Relaxed structures: InGaAsSb

In InGaAsSb, one In atom in 7 was replaced by Ti, Cd or Hg. All runs used one cell of 28 atoms, in which the atoms and the lattice relaxed.

Ti substituting for In in InGaAsSb (R3m), 1 in 7, spin-polarized, relaxed in PBE (VASP):
{"group": "R3", "cell": {"a": 11.566, "c": 21.453}, "sites": [["As", "3a", 0, 0, 0.2819], ["As", "9b", 0.0488, 0.2375, 0.9474], ["As", "9b", 0.1517, 0.7118, 0.283], ["Ga", "3a", 0, 0, 0.1661], ["Ga", "9b", 0.0474, 0.2357, 0.8313], ["Ga", "9b", 0.1436, 0.7138, 0.166], ["In", "9b", 0.0488, 0.2402, 0.323], ["In", "9b", 0.1427, 0.7157, 0.657], ["Sb", "3a", 0, 0, 0.783], ["Sb", "9b", 0.0475, 0.2387, 0.4567], ["Sb", "9b", 0.1423, 0.7137, 0.7908], ["Ti", "3a", 0, 0, 0.6536]]}

Cd substituting for In in InGaAsSb (R3m), 1 in 7, relaxed in PBE (VASP):
{"group": "R3", "cell": {"a": 11.565, "c": 21.483}, "sites": [["As", "3a", 0, 0, 0.7188], ["As", "9b", 0.0472, 0.8106, 0.3852], ["As", "9b", 0.1406, 0.4282, 0.7181], ["Cd", "3a", 0, 0, 0.3434], ["Ga", "3a", 0, 0, 0.8346], ["Ga", "9b", 0.0483, 0.8081, 0.5], ["Ga", "9b", 0.1442, 0.4313, 0.8337], ["In", "9b", 0.0456, 0.8065, 0.0116], ["In", "9b", 0.1447, 0.4274, 0.3442], ["Sb", "3a", 0, 0, 0.2115], ["Sb", "9b", 0.0493, 0.8104, 0.8777], ["Sb", "9b", 0.1434, 0.4289, 0.2101]]}

Hg substituting for In in InGaAsSb (R3m), 1 in 7, relaxed in PBE (VASP):
{"group": "R3", "cell": {"a": 11.579, "c": 21.588}, "sites": [["As", "3a", 0, 0, 0.2809], ["As", "9b", 0.0456, 0.2384, 0.9483], ["As", "9b", 0.144, 0.7138, 0.2813], ["Ga", "3a", 0, 0, 0.1658], ["Ga", "9b", 0.0465, 0.236, 0.8332], ["Ga", "9b", 0.1418, 0.715, 0.1669], ["Hg", "3a", 0, 0, 0.6577], ["In", "9b", 0.0504, 0.2392, 0.3223], ["In", "9b", 0.14, 0.7123, 0.655], ["Sb", "3a", 0, 0, 0.7888], ["Sb", "9b", 0.0479, 0.2377, 0.4563], ["Sb", "9b", 0.1437, 0.7159, 0.7889]]}
